Relaxed structures: AgInTe2

The crystal structure of AgInTe2 was changed from R3m to P4/mmm or I-42d. The composition was held, and the atoms and the lattice relaxed within each structure's symmetry.

AgInTe2 (P4/mmm), unstable to distortion according to a learned potential, relaxed in PBE (VASP):
{"group": "P4/mmm", "cell": {"a": 4.301, "c": 6.022}, "sites": [["Ag", "1a", 0, 0, 0], ["In", "1d", 0.5, 0.5, 0.5], ["Te", "1b", 0, 0, 0.5], ["Te", "1c", 0.5, 0.5, 0]]}
